Relaxed structures: SrAu3

Films of SrAu3 with (11-20) faces were cut to different thicknesses. Each has the bulk's composition, and bare surfaces. The in-plane lattice was held at the bulk's, and all atoms relaxed.

SrAu3 (R-3m), relaxed in AM05 (SIESTA):
{"group": "R-3m", "cell": {"a": 4.696, "c": 14.855}, "sites": [["Au", "3b", 0, 0, 0.5], ["Au", "6c", 0, 0, 0.2098], ["Sr", "3a", 0, 0, 0]]}

The (11-20) surface of SrAu3 (R-3m), 4.7 Å film, relaxed in r2SCAN (our DFT code):
8
Lattice="7.4074 -0.0252 0 -1.4329 5.5461 0 0 0 15.3312" pbc="T T F"
Au 4.991 0.577 6.265
Au 0.984 4.944 6.265
Au -0.716 2.773 6.466
Sr 2.987 2.76 7.06
Sr 0 0 8.271
Au 3.704 -0.013 8.865
Au 5.404 2.158 9.066
Au 0.571 3.363 9.066

The (11-20) surface of SrAu3 (R-3m), 4.7 Å film, relaxed in PBEsol (our DFT code):
8
Lattice="7.3303 -0.0001 0 -1.3994 5.4806 0 0 0 15.3312" pbc="T T F"
Au 4.939 0.592 6.3
Au 0.992 4.889 6.3
Au -0.7 2.74 6.494
Sr 2.965 2.74 7.054
Sr 0 0 8.277
Au 3.665 0 8.838
Au 5.357 2.148 9.031
Au 0.574 3.332 9.031

The (11-20) surface of SrAu3 (R-3m), 4.7 Å film, relaxed in AM05 (SIESTA):
8
Lattice="7.3432 0.0436 0 -1.3692 5.4768 0 0 0 15.3312" pbc="T T F"
Au 5.007 0.568 6.309
Au 0.967 4.952 6.309
Au -0.685 2.738 6.507
Sr 2.987 2.76 6.956
Sr 0 0 8.375
Au 3.672 0.022 8.825
Au 5.323 2.236 9.022
Au 0.651 3.285 9.022

The (11-20) surface of SrAu3 (R-3m), 7.0 Å film, relaxed in r2SCAN (our DFT code):
12
Lattice="7.4074 -0.0252 0 -1.4329 5.5461 0 0 0 17.6624" pbc="T T F"
Au 5.105 0.52 6.498
Au -0.716 2.773 6.467
Au 0.87 5 6.498
Sr 2.987 2.76 6.571
Sr 0 0 8.831
Au 3.704 -0.013 8.831
Au 5.148 2.454 8.831
Au 0.827 3.066 8.831
Sr 2.987 2.76 11.091
Au 5.105 0.52 11.164
Au -0.716 2.773 11.195
Au 0.87 5 11.164

The (11-20) surface of SrAu3 (R-3m), 7.0 Å film, relaxed in PBEsol (our DFT code):
12
Lattice="7.3303 -0.0001 0 -1.3994 5.4806 0 0 0 17.6624" pbc="T T F"
Au 5.038 0.535 6.512
Au -0.7 2.74 6.494
Au 0.893 4.946 6.512
Sr 2.965 2.74 6.593
Sr 0 0 8.831
Au 3.665 0 8.831
Au 5.137 2.4 8.831
Au 0.794 3.081 8.831
Sr 2.965 2.74 11.07
Au 5.038 0.535 11.15
Au -0.7 2.74 11.168
Au 0.893 4.946 11.15

The (11-20) surface of SrAu3 (R-3m), 7.0 Å film, relaxed in AM05 (SIESTA):
12
Lattice="7.3432 0.0436 0 -1.3692 5.4768 0 0 0 17.6624" pbc="T T F"
Au 5.082 0.524 6.469
Au -0.685 2.738 6.471
Au 0.892 4.996 6.469
Sr 2.987 2.76 6.598
Sr 0 0 8.831
Au 3.672 0.022 8.831
Au 5.165 2.414 8.831
Au 0.809 3.106 8.831
Sr 2.987 2.76 11.064
Au 5.082 0.524 11.193
Au -0.685 2.738 11.192
Au 0.892 4.996 11.193

The (11-20) surface of SrAu3 (R-3m), 9.3 Å film, relaxed in r2SCAN (our DFT code):
16
Lattice="7.4074 -0.0252 0 -1.4329 5.5461 0 0 0 19.9935" pbc="T T F"
Au 5.064 0.537 6.403
Au 0.91 4.984 6.403
Au -0.716 2.773 6.529
Sr 2.987 2.76 6.636
Sr 0 0 8.675
Au 3.704 -0.013 8.773
Au 5.188 2.37 8.909
Au 0.787 3.151 8.909
Au 5.207 0.365 11.084
Au 0.767 5.156 11.084
Au -0.716 2.773 11.22
Sr 2.987 2.76 11.319
Sr 0 0 13.357
Au 3.704 -0.013 13.464
Au 5.33 2.198 13.591
Au 0.644 3.323 13.591

The (11-20) surface of SrAu3 (R-3m), 9.3 Å film, relaxed in PBEsol (our DFT code):
16
Lattice="7.3303 -0.0001 0 -1.3994 5.4806 0 0 0 19.9935" pbc="T T F"
Au 5.008 0.55 6.449
Au 0.923 4.931 6.449
Au -0.7 2.74 6.551
Sr 2.965 2.74 6.654
Sr 0 0 8.696
Au 3.665 0 8.795
Au 5.172 2.332 8.899
Au 0.759 3.148 8.899
Au 5.124 0.408 11.094
Au 0.807 5.073 11.094
Au -0.7 2.74 11.199
Sr 2.965 2.74 11.297
Sr 0 0 13.34
Au 3.665 0 13.443
Au 5.288 2.19 13.545
Au 0.643 3.29 13.545

The (11-20) surface of SrAu3 (R-3m), 9.3 Å film, relaxed in AM05 (SIESTA):
16
Lattice="7.3432 0.0436 0 -1.3692 5.4768 0 0 0 19.9935" pbc="T T F"
Au 5.06 0.533 6.419
Au 0.914 4.987 6.419
Au -0.685 2.738 6.52
Sr 2.987 2.76 6.632
Sr 0 0 8.723
Au 3.672 0.022 8.788
Au 5.183 2.376 8.879
Au 0.791 3.144 8.879
Au 5.148 0.428 11.114
Au 0.826 5.093 11.114
Au -0.685 2.738 11.205
Sr 2.987 2.76 11.271
Sr 0 0 13.361
Au 3.672 0.022 13.474
Au 5.27 2.271 13.575
Au 0.704 3.25 13.575
